Orthorhombic Ta8C3N5 from first principles

Ta8C3N5 was modelled from Nb8C3N5 (Amm2; itself made from NbN by substitution) by replacing Nb by Ta.

We optimised the atoms and lattice with plane-wave PBEsol in VASP, keeping the symmetry. For comparison we relaxed it with the machine-learned potential PET-MAD-S 1.6.

Computing times, on virtual CPUs of a shared server
Method | k-points | One run
PBEsol (VASP) | 10×4×4 | 3.3 min on 4 CPUs
r2SCAN (VASP) | 10×4×4 | 3.2 min on 12 CPUs
PET-MAD-S 1.6 | n/a | under 1 s on 1 CPU
One run is the wall time to compute the 16-atom cell from scratch, at fixed geometry with those k-points, plus any analysis of its bands, orbitals and charges, which differs between methods.

The density of states is a broadened average over interpolated bands, and can be 20% or more from the value at the Fermi level itself. The formation energy's elemental references include diamond-cubic C.

Property | Method and value
Formation energy (eV/atom) | PBEsol gives −0.976, PET-MAD-S 1.6 gives −1.041
Volume per atom (Å³) | PBEsol gives 10.88, PET-MAD-S 1.6 gives 11.06
Bulk modulus (GPa) | PET-MAD-S 1.6 gives 263
Density of states within 0.4 eV of E_F (states/eV per atom) | PBEsol gives 0.43

It has no band gap in PBEsol, and the states at the Fermi level are mainly Ta d.

At 0 K, PET-MAD-S 1.6 finds no imaginary vibration in a supercell of 64 atoms.

The crystal is orthorhombic (Amm2). Its primitive cell in extended XYZ format, in Å:
16
Lattice="2.9624 0 0 0 5.7199 5.1345 0 -5.7199 5.1345" pbc="T T T"
C 0 0 1.714
C 1.481 0 4.298
C 1.481 0 9.392
N 1.481 2.86 4.289
N 0 0 6.847
N 0 2.846 6.837
N 1.481 -2.86 4.289
N 0 -2.846 6.837
Ta 1.481 -4.307 5.984
Ta 0 1.414 3.431
Ta 0 -1.421 8.553
Ta 1.481 1.427 5.991
Ta 1.481 4.307 5.984
Ta 0 1.421 8.553
Ta 0 -1.414 3.431
Ta 1.481 -1.427 5.991